In4TeSe2S (P3m1)

In4TeSe2S was modelled from Ga4TeSe2S (P3m1; itself made from GaSe by substitution) by replacing Ga by In.

Our DFT code relaxed the cell in PBE+D3(BJ), with our DFT code's soft PAW datasets, plane waves to 420 eV, Gaussian smearing of 0.02 eV. That geometry also served for the hybrid HSEsol (VASP). A copy was also relaxed with the machine-learned potential MACE-MPA-0+D3(BJ).

Computing times, on virtual CPUs of a shared Intel Xeon (Granite Rapids) server
Method | k-points | One run
PBE+D3(BJ) (our DFT code) | 7×7×2 | 96 s on 1 CPU
r2SCAN+rVV10 (our DFT code) | 7×7×2 | 66 s on 1 CPU
HSEsol (VASP) | 4×4×1 | not given
MACE-MPA-0+D3(BJ) | n/a | under 1 s on 1 CPU
One run is the wall time to compute the 8-atom cell from scratch, at fixed geometry with those k-points, plus any analysis of its bands, orbitals and charges, which differs between methods.

Spin-orbit coupling is left out of the properties listed below, though the crystal holds Te. The formation energy's elemental references include the S8 molecule.

The crystal is trigonal (P3m1). Its primitive cell in JSON:
{"lattice_angstrom": [[2.0372, -3.5286, 0.0], [2.0372, 3.5286, 0.0], [0.0, 0.0, 16.6482]], "species": ["S", "In", "In", "In", "In", "Se", "Se", "Te"], "fractional": [[0.0, 0.0, 0.838], [0.3333, 0.6667, 0.07], [0.3333, 0.6667, 0.9024], [0.0, 0.0, 0.4233], [0.0, 0.0, 0.5913], [0.6667, 0.3333, 0.6665], [0.6667, 0.3333, 0.3469], [0.0, 0.0, 0.1616]]}

At 0 K, PBE+D3(BJ) finds no imaginary vibration at the zone centre.

Property | Method and value
Band gap (eV) | PBE+D3(BJ) gives 0.25, HSEsol gives 0.82
Formation energy (eV/atom) | PBE+D3(BJ) gives −0.434, MACE-MPA-0+D3(BJ) gives −0.447
Volume per atom (Å³) | PBE+D3(BJ) gives 29.92, MACE-MPA-0+D3(BJ) gives 30.49
Bulk modulus (GPa) | PBE+D3(BJ) gives 27, MACE-MPA-0+D3(BJ) gives 25

The PBE+D3(BJ) gap is so narrow that the bands may be crossed or inverted. r2SCAN+rVV10 in our DFT code disagrees on the formation energy, giving −0.600 eV/atom.